Relaxed structures: Ag3In4

In Ag3In4, every In atom was replaced by Al, Ga or Sn. Each began in the structure of Ag3In4, and the atoms and the lattice relaxed within its symmetry.

Ag3Al4 (I4/mmm), relaxed in PBEsol:
{"group": "I4/mmm", "cell": {"a": 2.875, "c": 27.536}, "sites": [["Ag", "2a", 0, 0, 0], ["Ag", "4e", 0, 0, 0.425], ["Al", "4e", 0, 0, 0.1432], ["Al", "4e", 0, 0, 0.2857]]}

Ag3Ga4 (I4/mmm), relaxed in PBEsol:
{"group": "I4/mmm", "cell": {"a": 2.915, "c": 28.034}, "sites": [["Ag", "2a", 0, 0, 0], ["Ag", "4e", 0, 0, 0.4284], ["Ga", "4e", 0, 0, 0.1398], ["Ga", "4e", 0, 0, 0.2883]]}

Ag3Sn4 (I4/mmm), relaxed in PBEsol:
{"group": "I4/mmm", "cell": {"a": 3.191, "c": 30.403}, "sites": [["Ag", "2a", 0, 0, 0], ["Ag", "4e", 0, 0, 0.4447], ["Sn", "4e", 0, 0, 0.1193], ["Sn", "4e", 0, 0, 0.2918]]}

Ag3Sn4 (I4/mmm), held on the lattice of Ag3In4, relaxed in r2SCAN:
{"group": "I4/mmm", "cell": {"a": 3.356, "c": 27.32}, "sites": [["Ag", "2a", 0, 0, 0], ["Ag", "4e", 0, 0, 0.4444], ["Sn", "4e", 0, 0, 0.1216], ["Sn", "4e", 0, 0, 0.2911]]}

Ag3Sn4 (I4/mmm), held on the lattice of Ag3In4, relaxed in PBEsol:
{"group": "I4/mmm", "cell": {"a": 3.338, "c": 26.797}, "sites": [["Ag", "2a", 0, 0, 0], ["Ag", "4e", 0, 0, 0.4443], ["Sn", "4e", 0, 0, 0.1213], ["Sn", "4e", 0, 0, 0.2919]]}
